Relaxed structures: Li2AuGe

One point defect at a time was put into Li2AuGe: Li vacancy (next to 4 Ge and 4 Li); Au-on-Li antisite (next to 4 Ge and 4 Li); Li vacancy (next to 4 Au and 4 Li). The perfect cell has 32 atoms. Its lattice was held, and the atoms relaxed.

A neutral Li vacancy (next to 4 Ge and 4 Li) in Li2AuGe (F-43m), 32-atom cell, relaxed in r2SCAN (VASP):
{"group": "F-43m", "cell": {"a": 12.341}, "sites": [["Au", "4c", 0.25, 0.25, 0.25], ["Au", "4d", 0.25, 0.25, 0.75], ["Au", "24f", 0, 0, 0.2537], ["Ge", "16e", 0.1224, 0.1224, 0.1224], ["Ge", "16e", 0.1251, 0.1251, 0.6251], ["Li", "4b", 0, 0, 0.5], ["Li", "16e", 0.1138, 0.1138, 0.8862], ["Li", "16e", 0.1253, 0.1253, 0.3747], ["Li", "24g", 0.002, 0.25, 0.75]]}

A neutral Li vacancy (next to 4 Ge and 4 Li) in Li2AuGe (F-43m), 32-atom cell, relaxed in PBE (Quantum ESPRESSO):
{"group": "F-43m", "cell": {"a": 12.478}, "sites": [["Au", "4c", 0.25, 0.25, 0.25], ["Au", "4d", 0.25, 0.25, 0.75], ["Au", "24f", 0, 0, 0.2539], ["Ge", "16e", 0.1224, 0.1224, 0.1224], ["Ge", "16e", 0.1252, 0.1252, 0.6252], ["Li", "4b", 0, 0, 0.5], ["Li", "16e", 0.114, 0.114, 0.886], ["Li", "16e", 0.1261, 0.1261, 0.3739], ["Li", "24g", 0.0024, 0.25, 0.75]]}

A neutral Au-on-Li antisite (next to 4 Ge and 4 Li) in Li2AuGe (F-43m), 32-atom cell, relaxed in PBE (Quantum ESPRESSO):
{"group": "F-43m", "cell": {"a": 12.478}, "sites": [["Au", "4a", 0, 0, 0], ["Au", "4c", 0.25, 0.25, 0.25], ["Au", "4d", 0.25, 0.25, 0.75], ["Au", "24f", 0, 0, 0.2571], ["Ge", "16e", 0.1248, 0.1248, 0.1248], ["Ge", "16e", 0.1266, 0.1266, 0.6266], ["Li", "4b", 0, 0, 0.5], ["Li", "16e", 0.1241, 0.1241, 0.8759], ["Li", "16e", 0.1256, 0.1256, 0.3744], ["Li", "24g", 0.0002, 0.25, 0.75]]}

A neutral Li vacancy (next to 4 Au and 4 Li) in Li2AuGe (F-43m), 32-atom cell, relaxed in r2SCAN (VASP):
{"group": "F-43m", "cell": {"a": 12.341}, "sites": [["Au", "16e", 0.1242, 0.1242, 0.6242], ["Au", "16e", 0.1263, 0.1263, 0.1263], ["Ge", "4a", 0, 0, 0], ["Ge", "4b", 0, 0, 0.5], ["Ge", "24g", 0.0035, 0.25, 0.25], ["Li", "4c", 0.25, 0.25, 0.25], ["Li", "16e", 0.1241, 0.1241, 0.3759], ["Li", "16e", 0.148, 0.148, 0.852], ["Li", "24f", 0, 0, 0.2426]]}

A neutral Li vacancy (next to 4 Au and 4 Li) in Li2AuGe (F-43m), 32-atom cell, relaxed in PBE (Quantum ESPRESSO):
{"group": "F-43m", "cell": {"a": 12.478}, "sites": [["Au", "16e", 0.1241, 0.1241, 0.6241], ["Au", "16e", 0.1263, 0.1263, 0.1263], ["Ge", "4a", 0, 0, 0], ["Ge", "4b", 0, 0, 0.5], ["Ge", "24g", 0.0039, 0.25, 0.25], ["Li", "4c", 0.25, 0.25, 0.25], ["Li", "16e", 0.1234, 0.1234, 0.3766], ["Li", "16e", 0.1508, 0.1508, 0.8492], ["Li", "24f", 0, 0, 0.2425]]}
